Relaxed structures: MgCdSn2As4

In MgCdSn2As4, every Cd atom was replaced by Zn or Hg. Each began in the structure of MgCdSn2As4, and the atoms and the lattice relaxed within its symmetry.

MgCdSn2As4 (I-4), relaxed in r2SCAN:
{"group": "I-4", "cell": {"a": 6.118, "c": 11.966}, "sites": [["As", "8g", 0.2469, 0.2525, 0.1235], ["Cd", "2d", 0, 0.5, 0.75], ["Mg", "2a", 0, 0, 0], ["Sn", "2b", 0, 0, 0.5], ["Sn", "2c", 0, 0.5, 0.25]]}

MgZnSn2As4 (I-4), relaxed in PBEsol:
{"group": "I-4", "cell": {"a": 5.944, "c": 11.881}, "sites": [["As", "8g", 0.2364, 0.7398, 0.8708], ["Mg", "2a", 0, 0, 0], ["Sn", "2b", 0, 0, 0.5], ["Sn", "2c", 0, 0.5, 0.25], ["Zn", "2d", 0, 0.5, 0.75]]}

MgZnSn2As4 (I-4), held on the lattice of MgCdSn2As4, relaxed in r2SCAN:
{"group": "I-4", "cell": {"a": 6.118, "c": 11.968}, "sites": [["As", "8g", 0.2407, 0.2591, 0.6287], ["Mg", "2a", 0, 0, 0], ["Sn", "2b", 0, 0, 0.5], ["Sn", "2c", 0, 0.5, 0.25], ["Zn", "2d", 0, 0.5, 0.75]]}

MgZnSn2As4 (I-4), held on the lattice of MgCdSn2As4, relaxed in PBEsol:
{"group": "I-4", "cell": {"a": 6.093, "c": 11.942}, "sites": [["As", "8g", 0.2392, 0.7395, 0.8707], ["Mg", "2a", 0, 0, 0], ["Sn", "2b", 0, 0, 0.5], ["Sn", "2c", 0, 0.5, 0.25], ["Zn", "2d", 0, 0.5, 0.75]]}
